Relaxed structures: Cu2ZnGeSe4

Biaxial strain was applied to Cu2ZnGeSe4 in the (100) plane. Positive strain is tensile. The atoms and the rest of the lattice relaxed, so that the only stress is the imposed one.

Cu2ZnGeSe4 (I-42m), relaxed in OFR2 (VASP):
{"group": "I-42m", "cell": {"a": 5.554, "c": 11.115}, "sites": [["Cu", "4d", 0, 0.5, 0.25], ["Ge", "2b", 0, 0, 0.5], ["Se", "8i", 0.2463, 0.2463, 0.63], ["Zn", "2a", 0, 0, 0]]}

Cu2ZnGeSe4 (I-42m), relaxed in SCAN (GPAW):
{"group": "I-42m", "cell": {"a": 5.563, "c": 11.176}, "sites": [["Cu", "4d", 0, 0.5, 0.25], ["Ge", "2b", 0, 0, 0.5], ["Se", "8i", 0.246, 0.246, 0.6292], ["Zn", "2a", 0, 0, 0]]}

Cu2ZnGeSe4 (I-42m), relaxed in CAM-B3LYP (our DFT code):
{"group": "I-42m", "cell": {"a": 5.606, "c": 11.367}, "sites": [["Cu", "4d", 0, 0.5, 0.25], ["Ge", "2b", 0, 0, 0.5], ["Se", "8i", 0.2418, 0.2418, 0.6251], ["Zn", "2a", 0, 0, 0]]}

Cu2ZnGeSe4 (I-42m), relaxed in LDA (CP2K):
{"group": "I-42m", "cell": {"a": 5.513, "c": 11.028}, "sites": [["Cu", "4d", 0, 0.5, 0.25], ["Ge", "2b", 0, 0, 0.5], ["Se", "8i", 0.2463, 0.2463, 0.6302], ["Zn", "2a", 0, 0, 0]]}

Cu2ZnGeSe4 (I-42m), -1% biaxial strain in the (100) plane, relaxed in r2SCAN (our DFT code):
{"group": "I222", "cell": {"a": 5.523, "b": 5.645, "c": 11.078}, "sites": [["Cu", "4j", 0, 0.5, 0.2506], ["Ge", "2c", 0, 0, 0.5], ["Se", "8k", 0.2454, 0.2445, 0.3707], ["Zn", "2a", 0, 0, 0]]}

Cu2ZnGeSe4 (I-42m), -1% biaxial strain in the (100) plane, relaxed in PBEsol (our DFT code):
{"group": "I222", "cell": {"a": 5.502, "b": 5.627, "c": 10.973}, "sites": [["Cu", "4j", 0, 0.5, 0.2506], ["Ge", "2c", 0, 0, 0.5], ["Se", "8k", 0.2472, 0.2463, 0.3689], ["Zn", "2a", 0, 0, 0]]}

Cu2ZnGeSe4 (I-42m), -1% biaxial strain in the (100) plane, relaxed in OFR2 (VASP):
{"group": "I222", "cell": {"a": 5.498, "b": 5.62, "c": 11.004}, "sites": [["Cu", "4j", 0, 0.5, 0.2505], ["Ge", "2c", 0, 0, 0.5], ["Se", "8k", 0.2467, 0.2459, 0.3697], ["Zn", "2a", 0, 0, 0]]}

Cu2ZnGeSe4 (I-42m), -1% biaxial strain in the (100) plane, relaxed in SCAN (GPAW):
{"group": "I222", "cell": {"a": 5.507, "b": 5.63, "c": 11.065}, "sites": [["Cu", "4j", 0, 0.5, 0.2506], ["Ge", "2c", 0, 0, 0.5], ["Se", "8k", 0.2464, 0.2455, 0.3705], ["Zn", "2a", 0, 0, 0]]}

Cu2ZnGeSe4 (I-42m), -1% biaxial strain in the (100) plane, relaxed in CAM-B3LYP (our DFT code):
{"group": "I222", "cell": {"a": 5.55, "b": 5.668, "c": 11.253}, "sites": [["Cu", "4j", 0, 0.5, 0.2504], ["Ge", "2c", 0, 0, 0.5], ["Se", "8k", 0.2422, 0.2416, 0.3745], ["Zn", "2a", 0, 0, 0]]}

Cu2ZnGeSe4 (I-42m), -1% biaxial strain in the (100) plane, relaxed in HSE06 (our DFT code):
{"group": "I222", "cell": {"a": 5.543, "b": 5.664, "c": 11.174}, "sites": [["Cu", "4j", 0, 0.5, 0.2508], ["Ge", "2c", 0, 0, 0.5], ["Se", "8k", 0.2429, 0.2418, 0.3727], ["Zn", "2a", 0, 0, 0]]}

Cu2ZnGeSe4 (I-42m), -1% biaxial strain in the (100) plane, relaxed in LDA (CP2K):
{"group": "I222", "cell": {"a": 5.457, "b": 5.582, "c": 10.918}, "sites": [["Cu", "4j", 0, 0.5, 0.2507], ["Ge", "2c", 0, 0, 0.5], ["Se", "8k", 0.2468, 0.2457, 0.3696], ["Zn", "2a", 0, 0, 0]]}

Cu2ZnGeSe4 (I-42m), +1% biaxial strain in the (100) plane, relaxed in r2SCAN (our DFT code):
{"group": "I222", "cell": {"a": 5.512, "b": 5.634, "c": 11.302}, "sites": [["Cu", "4j", 0, 0.5, 0.2506], ["Ge", "2c", 0, 0, 0.5], ["Se", "8k", 0.2455, 0.2445, 0.6288], ["Zn", "2a", 0, 0, 0]]}

Cu2ZnGeSe4 (I-42m), +1% biaxial strain in the (100) plane, relaxed in PBEsol (our DFT code):
{"group": "I222", "cell": {"a": 5.488, "b": 5.613, "c": 11.194}, "sites": [["Cu", "4j", 0, 0.5, 0.2507], ["Ge", "2c", 0, 0, 0.5], ["Se", "8k", 0.2473, 0.2462, 0.6307], ["Zn", "2a", 0, 0, 0]]}

Cu2ZnGeSe4 (I-42m), +1% biaxial strain in the (100) plane, relaxed in OFR2 (VASP):
{"group": "I222", "cell": {"a": 5.486, "b": 5.61, "c": 11.226}, "sites": [["Cu", "4j", 0, 0.5, 0.2508], ["Ge", "2c", 0, 0, 0.5], ["Se", "8k", 0.2469, 0.2457, 0.6298], ["Zn", "2a", 0, 0, 0]]}

Cu2ZnGeSe4 (I-42m), +1% biaxial strain in the (100) plane, relaxed in CAM-B3LYP (our DFT code):
{"group": "I222", "cell": {"a": 5.545, "b": 5.662, "c": 11.48}, "sites": [["Cu", "4j", 0, 0.5, 0.2505], ["Ge", "2c", 0, 0, 0.5], ["Se", "8k", 0.2421, 0.2414, 0.6247], ["Zn", "2a", 0, 0, 0]]}

Cu2ZnGeSe4 (I-42m), +1% biaxial strain in the (100) plane, relaxed in HSE06 (our DFT code):
{"group": "I222", "cell": {"a": 5.534, "b": 5.655, "c": 11.399}, "sites": [["Cu", "4j", 0, 0.5, 0.2507], ["Ge", "2c", 0, 0, 0.5], ["Se", "8k", 0.2427, 0.2417, 0.6265], ["Zn", "2a", 0, 0, 0]]}

Cu2ZnGeSe4 (I-42m), +1% biaxial strain in the (100) plane, relaxed in LDA (CP2K):
{"group": "I222", "cell": {"a": 5.444, "b": 5.567, "c": 11.138}, "sites": [["Cu", "4j", 0, 0.5, 0.2507], ["Ge", "2c", 0, 0, 0.5], ["Se", "8k", 0.2468, 0.2458, 0.63], ["Zn", "2a", 0, 0, 0]]}

Cu2ZnGeSe4 (I-42m), +2% biaxial strain in the (100) plane, relaxed in r2SCAN (our DFT code):
{"group": "I222", "cell": {"a": 5.446, "b": 5.69, "c": 11.414}, "sites": [["Cu", "4j", 0, 0.5, 0.2512], ["Ge", "2c", 0, 0, 0.5], ["Se", "8k", 0.2459, 0.2442, 0.6286], ["Zn", "2a", 0, 0, 0]]}

Cu2ZnGeSe4 (I-42m), +2% biaxial strain in the (100) plane, relaxed in PBEsol (our DFT code):
{"group": "I222", "cell": {"a": 5.419, "b": 5.669, "c": 11.305}, "sites": [["Cu", "4j", 0, 0.5, 0.2513], ["Ge", "2c", 0, 0, 0.5], ["Se", "8k", 0.2478, 0.2457, 0.6304], ["Zn", "2a", 0, 0, 0]]}

Cu2ZnGeSe4 (I-42m), +2% biaxial strain in the (100) plane, relaxed in OFR2 (VASP):
{"group": "I222", "cell": {"a": 5.416, "b": 5.665, "c": 11.338}, "sites": [["Cu", "4j", 0, 0.5, 0.2517], ["Ge", "2c", 0, 0, 0.5], ["Se", "8k", 0.2475, 0.2451, 0.6296], ["Zn", "2a", 0, 0, 0]]}

Cu2ZnGeSe4 (I-42m), +2% biaxial strain in the (100) plane, relaxed in CAM-B3LYP (our DFT code):
{"group": "I222", "cell": {"a": 5.484, "b": 5.718, "c": 11.594}, "sites": [["Cu", "4j", 0, 0.5, 0.2509], ["Ge", "2c", 0, 0, 0.5], ["Se", "8k", 0.2424, 0.2409, 0.6243], ["Zn", "2a", 0, 0, 0]]}

Cu2ZnGeSe4 (I-42m), +2% biaxial strain in the (100) plane, relaxed in HSE06 (our DFT code):
{"group": "I222", "cell": {"a": 5.468, "b": 5.711, "c": 11.512}, "sites": [["Cu", "4j", 0, 0.5, 0.2512], ["Ge", "2c", 0, 0, 0.5], ["Se", "8k", 0.2431, 0.2412, 0.6261], ["Zn", "2a", 0, 0, 0]]}

Cu2ZnGeSe4 (I-42m), +2% biaxial strain in the (100) plane, relaxed in LDA (CP2K):
{"group": "I222", "cell": {"a": 5.376, "b": 5.622, "c": 11.248}, "sites": [["Cu", "4j", 0, 0.5, 0.2512], ["Ge", "2c", 0, 0, 0.5], ["Se", "8k", 0.2473, 0.2453, 0.6298], ["Zn", "2a", 0, 0, 0]]}

Cu2ZnGeSe4 (I-42m), +2% biaxial strain in the (100) plane, other dimensions held, relaxed in r2SCAN (our DFT code):
{"group": "I222", "cell": {"a": 5.579, "b": 5.69, "c": 11.414}, "sites": [["Cu", "4j", 0, 0.5, 0.2505], ["Ge", "2c", 0, 0, 0.5], ["Se", "8k", 0.245, 0.2442, 0.6287], ["Zn", "2a", 0, 0, 0]]}

Cu2ZnGeSe4 (I-42m), +2% biaxial strain in the (100) plane, other dimensions held, relaxed in PBEsol (our DFT code):
{"group": "I222", "cell": {"a": 5.558, "b": 5.669, "c": 11.305}, "sites": [["Cu", "4j", 0, 0.5, 0.2505], ["Ge", "2c", 0, 0, 0.5], ["Se", "8k", 0.2468, 0.246, 0.6307], ["Zn", "2a", 0, 0, 0]]}

Cu2ZnGeSe4 (I-42m), +2% biaxial strain in the (100) plane, other dimensions held, relaxed in OFR2 (VASP):
{"group": "I222", "cell": {"a": 5.554, "b": 5.665, "c": 11.338}, "sites": [["Cu", "4j", 0, 0.5, 0.2509], ["Ge", "2c", 0, 0, 0.5], ["Se", "8k", 0.2464, 0.2452, 0.6297], ["Zn", "2a", 0, 0, 0]]}

Cu2ZnGeSe4 (I-42m), +2% biaxial strain in the (100) plane, other dimensions held, relaxed in CAM-B3LYP (our DFT code):
{"group": "I222", "cell": {"a": 5.606, "b": 5.718, "c": 11.594}, "sites": [["Cu", "4j", 0, 0.5, 0.2503], ["Ge", "2c", 0, 0, 0.5], ["Se", "8k", 0.2412, 0.2405, 0.624], ["Zn", "2a", 0, 0, 0]]}

Cu2ZnGeSe4 (I-42m), +2% biaxial strain in the (100) plane, other dimensions held, relaxed in HSE06 (our DFT code):
{"group": "I222", "cell": {"a": 5.599, "b": 5.711, "c": 11.512}, "sites": [["Cu", "4j", 0, 0.5, 0.2505], ["Ge", "2c", 0, 0, 0.5], ["Se", "8k", 0.2416, 0.2409, 0.626], ["Zn", "2a", 0, 0, 0]]}

Cu2ZnGeSe4 (I-42m), +2% biaxial strain in the (100) plane, other dimensions held, relaxed in LDA (CP2K):
{"group": "I222", "cell": {"a": 5.512, "b": 5.622, "c": 11.248}, "sites": [["Cu", "4j", 0, 0.5, 0.2505], ["Ge", "2c", 0, 0, 0.5], ["Se", "8k", 0.2465, 0.2456, 0.6301], ["Zn", "2a", 0, 0, 0]]}
